Tetragonal Li2BaSrCl6 from first principles

Li2BaSrCl6 was modelled from Li2BaSrF6 (P4/mmm; itself made from LiBaH3 by substitution) by replacing F by Cl.

How was it computed?
VASP relaxed the cell in PBEsol, with PBE PAW potentials (Li_sv, Cl, Sr_sv, Ba_sv), a 520 eV cutoff, Gaussian smearing of 0.02 eV. That geometry also served for the hybrid PBE0@PBE (GPAW). A copy was also relaxed with the machine-learned potential PET-MAD-S 1.6.

Computing times, on virtual CPUs of a shared server
Method | k-points | One run
PBEsol (VASP) | 5×5×3 | not given
PBE0@PBE (GPAW) | 3×3×2 | 1.7 min on 2 CPUs
PET-MAD-S 1.6 | n/a | under 1 s on 1 CPU
One run is the wall time to compute the 10-atom cell from scratch, at fixed geometry with those k-points, plus any analysis of its bands, orbitals and charges, which differs between methods.

A machine-learned potential finds that this structure, once disturbed, distorts and gains at least 105 meV per atom. The PBE0@PBE k-mesh misses a band edge, which was reached by a step of 0.12 eV along the PBEsol bands.

Where are the atoms?
The crystal is tetragonal (P4/mmm). Its primitive cell in fractional coordinates:
a, b, c = 4.76, 4.76, 9.509 Å; α, β, γ = 90°, 90°, 90°
Li 0.5 0.5 0.2523
Li 0.5 0.5 0.7477
Cl 0 0.5 0.2553
Cl 0.5 0 0.2553
Cl 0.5 0.5 0
Cl 0 0.5 0.7447
Cl 0.5 0 0.7447
Cl 0.5 0.5 0.5
Sr 0 0 0.5
Ba 0 0 0

What is known of its stability?
At 0 K, PET-MAD-S 1.6 finds it unstable, with imaginary vibration at the zone centre (down to 56i cm⁻¹).

What does the calculation predict?
Property | Method and value
Band gap (eV) | PBEsol gives 4.15, PBE0@PBE gives 6.39
Formation energy (eV/atom) | PBEsol gives −2.194, PET-MAD-S 1.6 gives −2.476
Volume per atom (Å³) | PBEsol gives 21.55, PET-MAD-S 1.6 gives 22.30
Bulk modulus (GPa) | PET-MAD-S 1.6 gives 44

In PBEsol the gap is indirect; the valence edge is mainly Cl p; the conduction edge is mainly Ba d and Sr d.